Crystal record: ZnIn2P2I2 (R3m)

ZnIn2P2I2 was modelled from ZnIn2P2Br2 (R3m; itself made from ZnIn2S4 by substitution) by replacing Br by I.

How was it computed?
Our DFT code relaxed the cell in rVV10, with our DFT code's soft PAW datasets, plane waves to 420 eV, Gaussian smearing of 0.1 eV.

Computing times, on virtual CPUs of a shared Intel Xeon (Granite Rapids) server
Method | k-points | One run
rVV10 (our DFT code) | 9×9×9 | 3.1 min on 8 CPUs
r2SCAN (our DFT code) | 9×9×9 | 7.6 min on 2 CPUs
One run is the wall time to compute the 14-atom cell from scratch, at fixed geometry with those k-points, plus any analysis of its bands, orbitals and charges, which differs between methods.

A machine-learned potential finds that this structure, once disturbed, distorts and gains at least 131 meV per atom. The density of states is a broadened average over interpolated bands, and can be 20% or more from the value at the Fermi level itself. The formation energy's elemental references include the I2 molecule and orthorhombic P. The geometry comes from the rVV10 functional, which tends to make lattice constants too large, by up to about 3%.

What does the calculation predict?
Property | rVV10
Formation energy (eV/atom) | −0.271
Volume per atom (Å³) | 31.04
Density of states within 0.4 eV of E_F (states/eV per atom) | 0.34

It has no band gap in rVV10, and the states at the Fermi level are mainly P p. Local-orbital LDA in the program SIESTA disagrees on the volume per atom, giving 28.68 Å³.

Where are the atoms?
data_ZnIn2P2I2
_symmetry_space_group_name_H-M 'R3m'
_symmetry_Int_Tables_number 160
_cell_length_a 4.166
_cell_length_b 4.166
_cell_length_c 86.731
_cell_angle_alpha 90
_cell_angle_beta 90
_cell_angle_gamma 120
loop_
_atom_site_label
_atom_site_fract_x
_atom_site_fract_y
_atom_site_fract_z
P1 0 0 0.458
P2 0 0 0.7086
P3 0 0 0.5377
P4 0 0 0.0112
Zn1 0 0 0.5113
Zn2 0 0 0.6804
I1 0 0 0.6409
I2 0 0 0.9074
I3 0 0 0.1618
I4 0 0 0.0794
In1 0 0 0.1149
In2 0 0 0.9501
In3 0 0 0.3864
In4 0 0 0.2157